Relaxed structures from a DFT study of interstitial Si in HfZrO4 (Cmmm)

They can include metastable forms and reference structures, such as a clean host or a free molecule. Learned potentials proposed many of the starting structures, and made any amorphous part.

A periodic cell (Hf12O48SiZr12, charge -1, net moment 1 μB), relaxed in DD-RSH-CAM:
73
Lattice="6.855 -6.8707 0 -6.855 -6.8707 0 0 0 -9.7154" pbc="T T T"
O -1.377 -10.318 -9.652
Hf -3.446 -3.643 -9.661
Hf 3.372 -3.435 -9.685
O 1.349 -10.554 -9.648
O -2.065 -6.663 -9.559
O 2.172 -6.545 -9.569
O 3.407 -8.993 -8.184
O -0.008 -12.449 -8.097
Zr 0.03 -10.319 -8.107
O -3.44 -8.97 -8.121
O 0.06 -8.212 -8.132
Zr -3.447 -6.881 -8.097
Zr 3.5 -6.866 -8.122
O 0.013 -5.533 -8.068
O 3.496 -4.73 -8.068
Zr -0.002 -3.461 -8.098
O 0.035 -1.347 -8.126
O -3.422 -4.76 -8.006
Hf -3.391 -10.297 -6.49
O -1.312 -10.29 -6.49
O 1.346 -10.285 -6.49
Hf 3.427 -10.193 -6.489
O -4.765 -6.871 -6.489
O -2.077 -6.943 -6.489
Hf 0.032 -6.89 -6.489
O 2.151 -6.917 -6.489
O 4.805 -6.91 -6.489
O -1.335 -3.368 -6.489
O 1.336 -3.424 -6.489
Hf 0.013 -0.024 -6.49
O -3.421 -4.759 -4.972
O -0.009 -12.449 -4.883
Zr 0.03 -10.319 -4.874
O -3.439 -8.97 -4.858
Zr -3.446 -6.882 -4.882
Zr 3.501 -6.866 -4.856
O 0.012 -5.533 -4.911
O 3.495 -4.731 -4.911
Zr -0.003 -3.461 -4.88
O 0.035 -1.347 -4.854
O 3.406 -8.993 -4.794
O 0.061 -8.213 -4.847
O -2.065 -6.664 -3.419
O 2.171 -6.547 -3.409
O 1.346 -10.558 -3.332
O -1.379 -10.319 -3.329
Hf -3.448 -3.643 -3.318
O -1.354 -3.426 -3.251
O 1.313 -3.441 -3.257
Hf 3.372 -3.434 -3.294
Hf -6.766 -6.886 -3.245
O -4.677 -6.886 -3.219
Hf 0.052 -6.869 -3.225
O 4.782 -6.9 -3.198
O -0.002 -12.453 -1.632
Zr -0.278 -10.416 -1.634
O -3.436 -9.003 -1.632
O 3.094 -9.009 -1.631
Si 1.432 -8.583 -1.63
O -0.898 -7.935 -1.632
Zr -3.031 -6.988 -1.631
Zr 3.366 -6.71 -1.631
O 0.048 -5.481 -1.632
O -3.307 -4.807 -1.632
O 3.479 -4.704 -1.632
Zr -0.043 -3.427 -1.632
O 0.042 -1.343 -1.632
O 4.783 -6.899 -0.064
Hf -6.767 -6.887 -0.018
O -4.676 -6.887 -0.045
Hf 0.053 -6.867 -0.038
O -1.353 -3.426 -0.012
O 1.314 -3.441 -0.006

A periodic cell (Hf12O48SiZr12, charge -2), relaxed in DD-RSH-CAM:
73
Lattice="6.855 -6.8707 0 -6.855 -6.8707 0 0 0 -9.7154" pbc="T T T"
O -1.375 -10.307 -9.653
Hf -3.473 -3.62 -9.675
Hf 3.381 -3.44 -9.689
O 1.356 -10.684 -9.623
O -2.065 -6.688 -9.556
O 2.18 -6.489 -9.568
O 3.383 -8.987 -8.186
O -0.041 -12.458 -8.08
Zr 0.039 -10.315 -8.116
O -3.441 -8.964 -8.125
O 0.056 -8.217 -8.097
Zr -3.445 -6.87 -8.103
Zr 3.492 -6.855 -8.126
O 0.022 -5.522 -8.057
O 3.513 -4.72 -8.057
Zr 0.003 -3.465 -8.104
O 0.041 -1.349 -8.132
O -3.399 -4.75 -8.009
Hf -3.377 -10.277 -6.489
O -1.303 -10.296 -6.49
O 1.353 -10.309 -6.49
Hf 3.43 -10.193 -6.489
O -4.77 -6.862 -6.489
O -2.083 -6.933 -6.489
Hf 0.029 -6.876 -6.489
O 2.152 -6.899 -6.489
O 4.797 -6.931 -6.489
O -1.333 -3.355 -6.49
O 1.345 -3.417 -6.489
Hf 0.006 -0.041 -6.489
O -3.398 -4.749 -4.969
O -0.043 -12.459 -4.9
Zr 0.038 -10.315 -4.865
O -3.44 -8.964 -4.853
O 0.056 -8.217 -4.881
Zr -3.443 -6.872 -4.877
Zr 3.492 -6.855 -4.853
O 0.021 -5.522 -4.923
O 3.515 -4.72 -4.923
Zr 0.002 -3.465 -4.875
O 3.382 -8.987 -4.793
O 0.041 -1.349 -4.846
O 1.351 -10.687 -3.356
O -2.064 -6.688 -3.422
O 2.181 -6.479 -3.411
O -1.377 -10.309 -3.326
Hf -3.476 -3.62 -3.304
O -1.356 -3.427 -3.255
O 1.318 -3.442 -3.255
Hf 3.379 -3.444 -3.291
Hf -6.771 -6.873 -3.242
O -4.677 -6.884 -3.222
Hf 0.075 -6.901 -3.223
O 4.773 -6.907 -3.202
O -0.035 -12.453 -1.631
Zr -0.238 -10.375 -1.633
O -3.427 -9.005 -1.633
O 3.097 -9.007 -1.629
Si 1.377 -8.542 -1.634
O -0.907 -7.923 -1.633
Zr -3.021 -6.986 -1.632
Zr 3.341 -6.722 -1.632
O 0.038 -5.482 -1.63
O -3.281 -4.807 -1.632
O 3.495 -4.703 -1.631
Zr -0.052 -3.444 -1.632
O 0.04 -1.34 -1.632
O 4.774 -6.904 -0.06
Hf -6.773 -6.874 -0.021
O -4.677 -6.885 -0.041
Hf 0.074 -6.903 -0.041
O -1.355 -3.427 -0.008
O 1.319 -3.44 -0.008

A periodic cell (Hf12O48SiZr12, charge -3, net moment 1 μB), relaxed in DD-RSH-CAM:
73
Lattice="6.855 -6.8707 0 -6.855 -6.8707 0 0 0 -9.7154" pbc="T T T"
O -1.279 -10.323 -9.678
O 2.036 -6.955 -9.711
O 4.719 -6.865 -9.688
Hf -0.07 -6.799 -9.708
Hf -3.344 -3.526 -9.711
O -1.222 -3.541 -9.658
O -2.191 -6.76 -9.644
O 0.038 -12.383 -8.097
Zr 0.073 -10.255 -8.093
O -3.414 -9.009 -8.098
O 3.505 -9.027 -8.097
O -0.058 -8.163 -8.099
Zr -3.53 -6.922 -8.096
Zr 3.387 -6.934 -8.099
O 0.039 -5.499 -8.101
O -3.47 -4.813 -8.095
O 3.413 -4.802 -8.096
Zr 0.099 -3.387 -8.098
O 0.002 -1.301 -8.096
Hf -3.336 -10.368 -6.458
O -1.275 -10.321 -6.512
O 1.406 -10.226 -6.475
O 2.036 -6.959 -6.479
O 4.721 -6.862 -6.506
O -2.193 -6.765 -6.544
Hf -0.076 -6.793 -6.49
Hf 6.782 -6.808 -6.452
Hf -3.345 -3.52 -6.485
O -1.222 -3.545 -6.539
O 1.405 -3.422 -6.458
O -4.816 -6.892 -6.448
O 3.942 -9.085 -5.028
O -0.515 -8.098 -5.033
O -0.004 -12.367 -4.87
O -3.403 -9.022 -4.853
Zr -3.458 -6.919 -4.867
O -0.028 -5.514 -4.859
O 3.463 -4.817 -4.892
Zr 0.065 -3.402 -4.879
O -0.007 -1.298 -4.857
Zr 0.065 -10.081 -4.818
Zr 3.35 -7.087 -4.818
O -3.378 -4.798 -4.848
O 2.009 -6.542 -3.256
Hf -0.036 -13.624 -3.238
O 1.48 -10.522 -3.216
O -1.315 -10.364 -3.239
Si 1.722 -8.624 -3.234
O -4.782 -6.889 -3.236
Hf -0.131 -6.898 -3.24
O 4.745 -6.86 -3.239
O -2.183 -6.818 -3.244
Hf 3.476 -3.586 -3.241
O -1.198 -3.488 -3.238
Hf -3.216 -3.426 -3.241
O 1.381 -3.428 -3.241
Zr 0.049 -10.088 -1.651
Zr 3.34 -7.091 -1.668
O -0.015 -12.368 -1.604
O -3.401 -9.025 -1.625
Zr -3.442 -6.924 -1.607
O -0.021 -5.517 -1.622
O -3.364 -4.803 -1.629
O 3.454 -4.819 -1.591
Zr 0.069 -3.404 -1.602
O -0.008 -1.3 -1.621
O 3.927 -9.088 -1.45
O -0.539 -8.1 -1.449
Hf -3.339 -10.373 -0.019
O 1.403 -10.224 -0.009
O -4.813 -6.893 -0.034
Hf 6.782 -6.812 -0.025
O 1.405 -3.422 -0.02

A periodic cell (Hf12O48SiZr12, charge -4), relaxed in DD-RSH-CAM:
73
Lattice="6.855 -6.8707 0 -6.855 -6.8707 0 0 0 -9.7154" pbc="T T T"
Si -1.707 -12.022 -9.694
O 1.393 -10.23 -9.695
Hf -3.418 -10.147 -9.697
Hf 3.535 -9.869 -9.696
O -1.077 -9.329 -9.696
O 4.517 -7.843 -9.697
Hf -0.094 -7.303 -9.696
O -4.737 -6.949 -9.696
O 2.048 -6.941 -9.697
O -2.117 -6.825 -9.696
O -1.297 -3.476 -9.696
O 1.323 -3.352 -9.697
Hf 0.005 -0.155 -9.695
Zr -0.023 -10.394 -8.13
Zr 3.462 -6.778 -8.131
Zr -3.467 -6.74 -8.076
O -0.005 -5.614 -8.111
O -3.41 -4.687 -8.111
Zr 0.055 -3.561 -8.076
O -3.418 -8.921 -8.042
O 0.004 -1.38 -8.041
O 0.443 -12.485 -7.947
O 3.27 -8.928 -7.889
O 0.172 -8.243 -7.89
O 2.993 -4.687 -7.947
O -1.373 -10.369 -6.492
Hf 3.363 -10.33 -6.461
Hf -6.793 -6.879 -6.465
O -2.054 -6.831 -6.505
Hf 0.078 -6.842 -6.46
O 4.814 -6.801 -6.492
O -1.359 -3.47 -6.505
Hf 3.38 -3.422 -6.467
O 1.299 -10.352 -6.386
O -4.678 -6.931 -6.388
O 2.142 -6.818 -6.386
O 1.264 -3.368 -6.388
O -0.002 -12.431 -4.838
Zr -0.054 -10.311 -4.838
O -3.388 -8.96 -4.839
O 3.491 -8.976 -4.838
O -0.051 -8.195 -4.838
Zr -3.299 -6.898 -4.838
Zr 3.495 -6.86 -4.839
O -0.01 -5.51 -4.838
O -3.405 -4.791 -4.838
O 3.443 -4.741 -4.839
Zr -0.116 -3.403 -4.838
O -0.026 -1.341 -4.838
O 1.298 -10.353 -3.29
O -4.678 -6.932 -3.289
O 2.142 -6.819 -3.29
O 1.264 -3.37 -3.288
O -1.373 -10.371 -3.184
Hf 3.362 -10.33 -3.216
Hf -6.794 -6.879 -3.21
O -2.055 -6.83 -3.172
Hf 0.078 -6.842 -3.216
O 4.814 -6.802 -3.185
O -1.36 -3.47 -3.172
Hf 3.379 -3.422 -3.212
O 3.269 -8.929 -1.787
O 0.171 -8.244 -1.788
O 0.447 -12.484 -1.73
O 2.999 -4.686 -1.729
O -3.418 -8.92 -1.636
Zr -3.468 -6.74 -1.601
O -0.004 -5.614 -1.566
O -3.409 -4.687 -1.566
Zr 0.053 -3.561 -1.601
O 0.003 -1.38 -1.635
Zr -0.022 -10.394 -1.545
Zr 3.464 -6.777 -1.546

A periodic cell (Hf12O48SiZr12, charge +3, net moment 1 μB), relaxed in DD-RSH-CAM:
73
Lattice="6.855 -6.8707 0 -6.855 -6.8707 0 0 0 -9.7154" pbc="T T T"
O 4.703 -6.93 -9.705
Hf 0.004 -6.845 -9.697
Hf 3.391 -3.459 -9.696
O -1.296 -3.395 -9.706
Hf 3.601 -10.078 -9.612
Hf -0.194 -0.229 -9.616
O -0.072 -12.46 -8.156
O -3.39 -4.7 -8.151
Zr -0.098 -10.358 -8.052
O -3.461 -8.942 -8.139
O 0.046 -8.258 -8.143
O 0.028 -5.573 -8.083
O 3.406 -4.732 -8.081
O -0.014 -1.39 -8.05
O 3.398 -8.93 -8.038
Zr -3.332 -6.825 -8.03
Zr 3.348 -6.795 -8.046
Zr 0.059 -3.517 -8.049
O -4.791 -6.843 -6.61
O 1.304 -10.357 -6.512
O -1.338 -10.3 -6.483
Hf -3.458 -10.228 -6.474
Hf 0.012 -6.953 -6.472
O -2.056 -6.879 -6.522
O 4.76 -6.853 -6.498
Hf -6.821 -6.839 -6.466
Hf -3.449 -3.483 -6.46
O -1.351 -3.474 -6.491
O 2.11 -6.871 -6.44
O 1.312 -3.43 -6.447
Zr 0.049 -10.326 -4.872
O 3.414 -8.976 -4.852
Zr 3.516 -6.847 -4.864
O 0.028 -5.548 -4.903
O 3.417 -4.759 -4.903
Zr -0.084 -3.466 -4.864
O -0.028 -1.348 -4.861
O 0.013 -12.423 -4.836
O -3.474 -8.984 -4.834
O 0.038 -8.222 -4.841
Zr -3.5 -6.863 -4.843
O -3.502 -4.73 -4.823
O -1.388 -10.323 -3.305
Hf 3.375 -10.22 -3.282
O 2.14 -6.86 -3.258
O -1.983 -6.809 -3.272
Hf 0.075 -6.8 -3.293
Hf 3.345 -3.513 -3.291
O 1.29 -3.443 -3.253
Hf 0.056 -0.087 -3.292
O 1.262 -10.282 -3.168
O 4.802 -6.824 -3.193
O -1.389 -3.485 -3.199
O -4.774 -6.853 -3.044
Zr -3.191 -7.078 -1.762
Zr -0.267 -10.098 -1.72
O -3.351 -9.047 -1.641
O 3.424 -8.983 -1.609
O -0.033 -8.155 -1.63
Zr 3.392 -6.845 -1.64
O 0.031 -5.531 -1.615
O 3.419 -4.773 -1.615
Zr 0.016 -3.462 -1.639
O -0.027 -1.333 -1.608
O 0.262 -12.325 -1.536
O -3.725 -4.822 -1.537
Si 1.702 -12.032 -0.84
O 1.4 -10.613 -0.094
O -4.862 -6.556 -0.075
O -1.339 -10.307 -0.006
O -2.093 -6.864 -0.016
O 2.089 -6.87 -0.002
O 1.327 -3.426 -0.002

A periodic cell (Hf12O48SiZr12, net moment 2 μB), relaxed in DD-RSH-CAM:
73
Lattice="6.855 -6.8707 0 -6.855 -6.8707 0 0 0 -9.7154" pbc="T T T"
O -1.343 -10.422 -9.709
O 1.317 -10.398 -9.701
O 4.749 -6.876 -9.669
Hf 6.85 -6.867 -9.681
O -4.751 -6.837 -9.654
O -1.349 -3.543 -9.68
Hf 3.384 -3.461 -9.714
O 0.013 -12.416 -8.095
Zr -0.022 -10.334 -8.095
O -3.418 -8.988 -8.095
O 3.363 -8.993 -8.095
O -0.045 -8.192 -8.095
Zr -3.355 -6.863 -8.095
Zr 3.337 -6.894 -8.095
O -0.014 -5.606 -8.095
O -3.42 -4.787 -8.094
O 3.401 -4.795 -8.095
Zr 0.008 -3.469 -8.095
O 0.007 -1.351 -8.095
O -1.343 -10.42 -6.48
O 1.317 -10.398 -6.489
Hf -0.046 -6.896 -6.471
O 4.75 -6.875 -6.521
Hf 6.85 -6.867 -6.51
O -4.751 -6.836 -6.536
O 1.327 -3.565 -6.473
Hf -3.427 -3.475 -6.464
O -1.349 -3.542 -6.508
Hf 3.383 -3.462 -6.476
O 2.066 -6.855 -6.424
O -2.113 -6.831 -6.426
O -0.062 -8.388 -5.063
O 0.167 -1.356 -5.04
Zr -0.009 -10.506 -4.884
O -3.403 -8.966 -4.877
O 3.509 -8.967 -4.904
Zr -3.592 -6.867 -4.893
Zr 3.509 -6.856 -4.893
O 0.012 -12.54 -4.787
O -3.548 -4.767 -4.797
O 3.437 -4.776 -4.843
Zr -0.054 -3.405 -4.784
O -0.08 -5.835 -4.528
Hf -3.429 -10.288 -3.237
O -1.325 -10.323 -3.237
O 1.178 -9.822 -3.237
Hf 0.401 -7.737 -3.237
O -4.792 -7.001 -3.237
O 2.202 -7.036 -3.237
O 4.768 -6.79 -3.237
O -2.076 -6.745 -3.237
Si -1.093 -5.391 -3.237
O 1.397 -3.375 -3.237
Hf -3.023 -3.345 -3.236
O -1.144 -2.4 -3.239
Hf -0.089 -0.377 -3.238
O -0.079 -5.837 -1.946
O 0.011 -12.541 -1.688
O -3.55 -4.767 -1.677
Zr -0.055 -3.406 -1.691
Zr -0.01 -10.506 -1.59
O -3.403 -8.965 -1.597
O 3.508 -8.967 -1.569
Zr -3.592 -6.866 -1.581
Zr 3.509 -6.855 -1.582
O 3.437 -4.775 -1.631
O -0.063 -8.389 -1.41
O 0.165 -1.356 -1.436
O 2.066 -6.854 -0.05
Hf -0.047 -6.896 -0.003
O -2.113 -6.83 -0.048
O 1.327 -3.564 -0.002
Hf -3.426 -3.475 -0.01

A periodic cell (Hf12O48SiZr12, charge -3, net moment 1 μB), relaxed in HSE06:
73
Lattice="6.855 -6.8707 0 -6.855 -6.8707 0 0 0 -9.7154" pbc="T T T"
Hf 3.388 -10.181 -9.714
O 4.915 -7.109 -9.695
Si 5.15 -5.188 -9.712
O -1.362 -3.456 -9.712
Zr -0.095 -10.527 -8.144
O -3.447 -8.952 -8.101
O 3.411 -8.919 -8.08
O 0.03 -8.267 -8.066
Zr -3.356 -6.839 -8.08
Zr 3.485 -6.65 -8.127
O 0.03 -5.592 -8.105
O -3.439 -4.734 -8.1
Zr -0.014 -3.49 -8.085
O 0.06 -1.368 -8.11
O 0.515 -12.518 -7.927
O 2.871 -4.67 -7.926
O -1.408 -10.403 -6.475
O 1.29 -10.297 -6.451
Hf 3.348 -10.242 -6.504
O -2.012 -6.855 -6.5
Hf 0.096 -6.944 -6.497
O 4.845 -6.775 -6.49
O -1.395 -3.46 -6.517
Hf 3.346 -3.359 -6.469
Hf 0.093 -0.096 -6.473
O -4.646 -6.986 -6.416
O 2.152 -6.891 -6.439
O 1.233 -3.313 -6.398
O 0.087 -12.462 -4.859
Zr -0.047 -10.371 -4.861
O -3.382 -8.931 -4.862
O 3.471 -8.941 -4.859
O -0.019 -8.244 -4.858
Zr -3.317 -6.816 -4.859
Zr 3.51 -6.818 -4.855
O 0.019 -5.576 -4.86
O -3.43 -4.733 -4.857
O 3.359 -4.728 -4.86
Zr -0.117 -3.493 -4.858
O -0.05 -1.381 -4.857
O 1.291 -10.295 -3.267
O -4.646 -6.992 -3.305
O 2.156 -6.89 -3.274
Hf 3.341 -3.352 -3.251
O 1.23 -3.319 -3.312
O -1.407 -10.408 -3.238
Hf 3.347 -10.237 -3.212
Hf -6.762 -6.96 -3.246
O -2.012 -6.854 -3.217
Hf 0.099 -6.939 -3.219
O 4.848 -6.778 -3.23
O -1.399 -3.46 -3.204
O 0.532 -12.515 -1.79
O 2.894 -4.669 -1.794
O 0.039 -8.265 -1.655
Zr -0.086 -10.525 -1.58
O -3.454 -8.948 -1.619
O 3.422 -8.918 -1.633
Zr -3.36 -6.836 -1.639
Zr 3.5 -6.645 -1.58
O 0.029 -5.589 -1.612
O -3.438 -4.731 -1.617
Zr -0.032 -3.486 -1.628
O 0.045 -1.363 -1.607
O 1.317 -10.289 -0.001
O -1.431 -9.956 -0.016
Hf 0.053 -7.03 -0.002
Hf -6.641 -6.854 -0.002
O -4.625 -6.93 0.001
O -2.038 -6.86 -0.003
O 2.116 -6.932 -0.001
Hf 3.293 -3.47 -0.002
O 1.244 -3.375 -0.006

A periodic cell (Hf12O48SiZr12, charge -3, net moment 1 μB), relaxed in DD-RSH-CAM:
73
Lattice="6.855 -6.8707 0 -6.855 -6.8707 0 0 0 -9.7154" pbc="T T T"
Hf 3.387 -10.19 -9.714
O 4.916 -7.088 -9.695
Si 5.153 -5.189 -9.712
O -1.359 -3.455 -9.713
Zr -0.091 -10.528 -8.139
O -3.445 -8.954 -8.099
O 3.413 -8.931 -8.085
O 0.027 -8.256 -8.07
Zr -3.356 -6.842 -8.081
Zr 3.479 -6.648 -8.128
O 0.025 -5.588 -8.101
O -3.435 -4.737 -8.096
Zr -0.018 -3.487 -8.086
O 0.06 -1.367 -8.108
O 0.503 -12.522 -7.925
O 2.889 -4.665 -7.924
O -1.399 -10.395 -6.473
O 1.291 -10.302 -6.451
Hf 3.353 -10.244 -6.503
O -2.021 -6.859 -6.497
Hf 0.091 -6.942 -6.497
O 4.837 -6.786 -6.484
O -1.387 -3.455 -6.512
Hf 3.349 -3.359 -6.469
Hf 0.088 -0.094 -6.473
O -4.644 -6.977 -6.42
O 2.15 -6.885 -6.44
O 1.231 -3.325 -6.405
O 0.078 -12.464 -4.859
Zr -0.039 -10.367 -4.861
O -3.394 -8.933 -4.861
O 3.464 -8.946 -4.859
O -0.014 -8.24 -4.858
Zr -3.328 -6.819 -4.859
Zr 3.501 -6.822 -4.855
O 0.014 -5.576 -4.86
O -3.427 -4.732 -4.857
O 3.368 -4.725 -4.859
Zr -0.104 -3.49 -4.858
O -0.034 -1.379 -4.857
O 1.292 -10.299 -3.267
O -4.644 -6.981 -3.301
O 2.154 -6.883 -3.273
Hf 3.345 -3.353 -3.25
O 1.229 -3.329 -3.307
O -1.398 -10.399 -3.241
Hf 3.353 -10.239 -3.213
O -2.021 -6.858 -3.219
Hf 0.094 -6.938 -3.22
O 4.84 -6.788 -3.236
O -1.389 -3.455 -3.207
Hf 0.088 -0.088 -3.246
O 0.517 -12.519 -1.793
O 2.908 -4.663 -1.795
Zr -0.082 -10.524 -1.586
O -3.453 -8.95 -1.621
O 3.422 -8.931 -1.628
O 0.035 -8.254 -1.65
Zr -3.359 -6.839 -1.638
Zr 3.494 -6.641 -1.58
O 0.024 -5.586 -1.616
O -3.434 -4.734 -1.621
Zr -0.031 -3.483 -1.627
O 0.048 -1.362 -1.609
O 1.308 -10.302 -0.001
O -1.421 -9.974 -0.017
Hf 0.05 -7.021 -0.001
Hf -6.631 -6.863 -0.002
O -4.62 -6.921 0.001
O -2.043 -6.861 -0.002
O 2.115 -6.93 0
Hf 3.287 -3.46 -0.002
O 1.24 -3.387 -0.005

A periodic cell (Hf12O48SiZr12, charge -3, atomic moments summing to 0.7 μB), relaxed in r2SCAN:
73
Lattice="6.855 -6.8707 0 -6.855 -6.8707 0 0 0 -9.7154" pbc="T T T"
Hf 3.388 -10.179 -9.714
O 4.923 -7.121 -9.694
O -4.638 -6.934 -9.714
Si 5.146 -5.188 -9.711
O -1.372 -3.457 -9.709
Zr -0.092 -10.521 -8.145
O -3.45 -8.956 -8.1
O 3.407 -8.923 -8.078
O 0.034 -8.262 -8.065
Zr -3.358 -6.836 -8.081
Zr 3.482 -6.658 -8.123
O 0.037 -5.602 -8.105
O -3.446 -4.725 -8.101
Zr -0.005 -3.494 -8.085
O 0.063 -1.364 -8.11
O 0.511 -12.525 -7.93
O 2.871 -4.663 -7.928
O -1.425 -10.406 -6.478
Hf 3.347 -10.241 -6.504
O -1.997 -6.854 -6.503
Hf 0.098 -6.946 -6.496
O 4.862 -6.773 -6.496
O -1.409 -3.462 -6.522
Hf 3.342 -3.357 -6.468
Hf 0.099 -0.099 -6.473
O 1.3 -10.297 -6.449
O -4.654 -6.991 -6.413
O 2.143 -6.893 -6.435
O 1.242 -3.305 -6.392
O 0.093 -12.471 -4.859
Zr -0.055 -10.374 -4.861
O -3.38 -8.937 -4.863
O 3.472 -8.946 -4.859
O -0.018 -8.239 -4.857
Zr -3.308 -6.814 -4.859
Zr 3.519 -6.816 -4.855
O 0.022 -5.585 -4.86
O -3.431 -4.725 -4.857
O 3.352 -4.721 -4.86
Zr -0.127 -3.495 -4.857
O -0.054 -1.375 -4.856
O 1.3 -10.294 -3.269
O -4.655 -6.998 -3.309
O 2.147 -6.891 -3.277
Hf 3.336 -3.351 -3.252
O 1.238 -3.313 -3.315
O -1.424 -10.41 -3.235
Hf 3.343 -10.236 -3.212
Hf -6.756 -6.962 -3.247
O -1.998 -6.853 -3.213
Hf 0.1 -6.941 -3.219
O 4.865 -6.774 -3.225
O -1.415 -3.461 -3.2
O 0.53 -12.522 -1.787
O 2.9 -4.663 -1.792
O 0.043 -8.26 -1.655
Zr -0.085 -10.519 -1.579
O -3.458 -8.953 -1.62
O 3.419 -8.923 -1.634
Zr -3.364 -6.833 -1.639
Zr 3.498 -6.655 -1.584
O 0.035 -5.598 -1.611
O -3.444 -4.722 -1.616
Zr -0.03 -3.488 -1.627
O 0.045 -1.358 -1.607
O 1.332 -10.28 0
O -1.446 -9.941 -0.016
Hf 0.053 -7.032 -0.002
Hf -6.647 -6.86 -0.003
O -2.027 -6.858 -0.004
O 2.106 -6.934 -0.002
Hf 3.298 -3.462 -0.002
O 1.259 -3.369 -0.009
